Relaxed structures: PbZr3O4F6

In PbZr3O4F6 at 12 GPa, every F atom was replaced by H or Cl. Each began in the structure of PbZr3O4F6, and the atoms and the lattice relaxed at 12 GPa within its symmetry.

PbZr3O4H6 (Fm-3m), at 12 GPa, relaxed in PBEsol:
{"group": "Fm-3m", "cell": {"a": 10.334}, "sites": [["H", "48i", 0, 0.1597, 0.3403], ["O", "32f", 0.121, 0.121, 0.121], ["Pb", "8c", 0.25, 0.25, 0.25], ["Zr", "24e", 0, 0, 0.2323]]}

PbZr3O4Cl6 (Fm-3m), at 12 GPa, relaxed in PBEsol:
{"group": "Fm-3m", "cell": {"a": 11.932}, "sites": [["Cl", "48i", 0, 0.1704, 0.3296], ["O", "32f", 0.1062, 0.1062, 0.1062], ["Pb", "8c", 0.25, 0.25, 0.25], ["Zr", "24e", 0, 0, 0.1984]]}
